Relaxed structures: Ti2NbCo2Al3

One point defect at a time was put into Ti2NbCo2Al3: Nb-on-Al antisite (next to 4 Al, 2 Nb and 6 Ti); N interstitial. The perfect cell has 32 atoms. Its lattice was held, and the atoms relaxed.

Ti2NbCo2Al3 (Pmm2), spin-polarized, relaxed in r2SCAN:
{"group": "Pmm2", "cell": {"a": 4.074, "b": 4.085, "c": 7.02}, "sites": [["Al", "1a", 0, 0, 0.9956], ["Al", "1b", 0, 0.5, 0.2935], ["Al", "1b", 0, 0.5, 0.7098], ["Co", "1a", 0, 0, 0.5014], ["Co", "1d", 0.5, 0.5, 0.5085], ["Nb", "1c", 0.5, 0, 0.2707], ["Ti", "1c", 0.5, 0, 0.7232], ["Ti", "1d", 0.5, 0.5, 0.9974]]}

Ti2NbCo2Al3 (Pmm2), spin-polarized, relaxed in PBEsol:
{"group": "Pmm2", "cell": {"a": 3.978, "b": 3.983, "c": 7.17}, "sites": [["Al", "1a", 0, 0, 0.9956], ["Al", "1b", 0, 0.5, 0.292], ["Al", "1b", 0, 0.5, 0.7113], ["Co", "1a", 0, 0, 0.499], ["Co", "1d", 0.5, 0.5, 0.5144], ["Nb", "1c", 0.5, 0, 0.2711], ["Ti", "1c", 0.5, 0, 0.7198], ["Ti", "1d", 0.5, 0.5, 0.9967]]}

A neutral Nb-on-Al antisite (next to 4 Al, 2 Nb and 6 Ti) in Ti2NbCo2Al3 (Pmm2), 32-atom cell, spin-polarized, relaxed in r2SCAN:
{"group": "Fmm2", "cell": {"a": 8.169, "b": 16.294, "c": 14.04}, "sites": [["Al", "4a", 0, 0, 0.4996], ["Al", "8b", 0.25, 0.25, 0.1468], ["Al", "8b", 0.25, 0.25, 0.3548], ["Al", "8c", 0, 0.2497, 0.4962], ["Al", "8d", 0.2465, 0, 0.6465], ["Al", "8d", 0.2488, 0, 0.3549], ["Co", "4a", 0, 0, 0.2451], ["Co", "4a", 0, 0, 0.7557], ["Co", "8c", 0, 0.2496, 0.2519], ["Co", "16e", 0.2498, 0.1255, 0.2535], ["Nb", "4a", 0, 0, 0.0004], ["Nb", "8c", 0, 0.1262, 0.6368], ["Nb", "8c", 0, 0.1269, 0.1342], ["Ti", "8c", 0, 0.1235, 0.3595], ["Ti", "8c", 0, 0.1244, 0.8633], ["Ti", "16e", 0.2478, 0.123, 0.4989]]}

A neutral Nb-on-Al antisite (next to 4 Al, 2 Nb and 6 Ti) in Ti2NbCo2Al3 (Pmm2), 32-atom cell, spin-polarized, relaxed in PBEsol:
{"group": "Fmm2", "cell": {"a": 7.967, "b": 15.912, "c": 14.341}, "sites": [["Al", "4a", 0, 0, 0.5016], ["Al", "8b", 0.25, 0.25, 0.1444], ["Al", "8b", 0.25, 0.25, 0.3546], ["Al", "8c", 0, 0.2497, 0.5028], ["Al", "8d", 0.2452, 0, 0.3536], ["Al", "8d", 0.2462, 0, 0.6441], ["Co", "4a", 0, 0, 0.2405], ["Co", "4a", 0, 0, 0.7577], ["Co", "8c", 0, 0.2493, 0.7502], ["Co", "16e", 0.2495, 0.1259, 0.2442], ["Nb", "4a", 0, 0, 0.0012], ["Nb", "8c", 0, 0.1258, 0.3627], ["Nb", "8c", 0, 0.1266, 0.8658], ["Ti", "8c", 0, 0.125, 0.1375], ["Ti", "8c", 0, 0.1252, 0.6422], ["Ti", "16e", 0.2466, 0.1242, 0.5015]]}

A neutral N interstitial in Ti2NbCo2Al3 (Pmm2), 32-atom cell, spin-polarized, relaxed in r2SCAN (doubtful):
{"group": "Fmm2", "cell": {"a": 8.169, "b": 16.294, "c": 14.04}, "sites": [["Al", "8c", 0, 0.1253, 0.6223], ["Al", "8c", 0, 0.126, 0.1208], ["Al", "16e", 0.2467, 0.1255, 0.4784], ["Al", "16e", 0.2469, 0.1256, 0.7709], ["Co", "8b", 0.25, 0.25, 0.3781], ["Co", "8c", 0, 0.125, 0.3745], ["Co", "8c", 0, 0.1261, 0.8757], ["Co", "8d", 0.2496, 0, 0.3783], ["N", "4a", 0, 0, 0.1185], ["Nb", "4a", 0, 0, 0.2682], ["Nb", "4a", 0, 0, 0.7597], ["Nb", "8c", 0, 0.2488, 0.2582], ["Ti", "4a", 0, 0, 0.4869], ["Ti", "4a", 0, 0, 0.9779], ["Ti", "8b", 0.25, 0.25, 0.1227], ["Ti", "8c", 0, 0.249, 0.9867], ["Ti", "8d", 0.2457, 0, 0.6235]]}

A neutral N interstitial in Ti2NbCo2Al3 (Pmm2), 32-atom cell, spin-polarized, relaxed in PBEsol:
{"group": "Fmm2", "cell": {"a": 7.967, "b": 15.912, "c": 14.341}, "sites": [["Al", "8c", 0, 0.1259, 0.6277], ["Al", "8c", 0, 0.1273, 0.1291], ["Al", "16e", 0.2462, 0.1261, 0.7711], ["Al", "16e", 0.2472, 0.1251, 0.4797], ["Co", "8b", 0.25, 0.25, 0.3702], ["Co", "8c", 0, 0.1247, 0.8775], ["Co", "8c", 0, 0.1257, 0.3747], ["Co", "8d", 0.2485, 0, 0.8677], ["N", "4a", 0, 0, 0.1334], ["Nb", "4a", 0, 0, 0.4897], ["Nb", "4a", 0, 0, 0.9857], ["Nb", "8c", 0, 0.2489, 0.9912], ["Ti", "4a", 0, 0, 0.2723], ["Ti", "4a", 0, 0, 0.7658], ["Ti", "8b", 0.25, 0.25, 0.1277], ["Ti", "8c", 0, 0.2486, 0.265], ["Ti", "8d", 0.2431, 0, 0.6281]]}
